Relaxed structures: Nb2Sn2S6TeSe

In Nb2Sn2S6TeSe, every Nb atom was replaced by Ta or W. Each began in the structure of Nb2Sn2S6TeSe, and the atoms and the lattice relaxed within its symmetry.

Nb2Sn2S6TeSe (P3m1), relaxed in rVV10:
{"group": "P3m1", "cell": {"a": 3.638, "c": 24.485}, "sites": [["Nb", "1c", "2/3", "1/3", 0.298], ["Nb", "1c", "2/3", "1/3", 0.8097], ["S", "1b", "1/3", "2/3", 0.2417], ["S", "1b", "1/3", "2/3", 0.5083], ["S", "1b", "1/3", "2/3", 0.7517], ["S", "1b", "1/3", "2/3", 0.9984], ["S", "1c", "2/3", "1/3", 0.1229], ["S", "1c", "2/3", "1/3", 0.6329], ["Se", "1a", 0, 0, 0.8772], ["Sn", "1a", 0, 0, 0.0608], ["Sn", "1a", 0, 0, 0.5711], ["Te", "1a", 0, 0, 0.3774]]}
